Relaxed structures: BaSrTiZrO6

In BaSrTiZrO6, one Ti atom in 4 was replaced by Ta or Bi. All runs used one cell of 40 atoms, in which the atoms and the lattice relaxed.

Ta substituting for Ti in BaSrTiZrO6 (F-43m), 1 in 4, relaxed in PBEsol (VASP):
{"group": "P-43m", "cell": {"a": 8.133}, "sites": [["Ba", "4e", 0.253, 0.253, 0.253], ["O", "6f", 0, 0, 0.2435], ["O", "6g", 0.2437, 0.5, 0.5], ["O", "12h", 0, 0.2565, 0.5], ["Sr", "4e", 0.2569, 0.2569, 0.7431], ["Ta", "1a", 0, 0, 0], ["Ti", "3c", 0, 0.5, 0.5], ["Zr", "1b", 0.5, 0.5, 0.5], ["Zr", "3d", 0, 0, 0.5]]}

Bi substituting for Ti in BaSrTiZrO6 (F-43m), 1 in 4, spin-polarized, relaxed in PBEsol (VASP):
{"group": "R3", "cell": {"a": 11.575, "c": 14.153}, "sites": [["Ba", "3a", 0, 0, 0.7466], ["Ba", "9b", 0.1685, 0.829, 0.0829], ["Bi", "3a", 0, 0, 0.996], ["O", "9b", 0.0039, 0.7404, 0.7346], ["O", "9b", 0.0133, 0.7791, 0.2477], ["O", "9b", 0.037, 0.864, 0.912], ["O", "9b", 0.0618, 0.3923, 0.9258], ["O", "9b", 0.0816, 0.1725, 0.4151], ["O", "9b", 0.1033, 0.4242, 0.4223], ["O", "9b", 0.1672, 0.0592, 0.0904], ["O", "9b", 0.1706, 0.0905, 0.5838], ["Sr", "3a", 0, 0, 0.2467], ["Sr", "9b", 0.0189, 0.506, 0.2482], ["Ti", "9b", 0.0006, 0.5035, 0.9989], ["Zr", "3a", 0, 0, 0.4973], ["Zr", "9b", 0.0017, 0.4984, 0.4997]]}
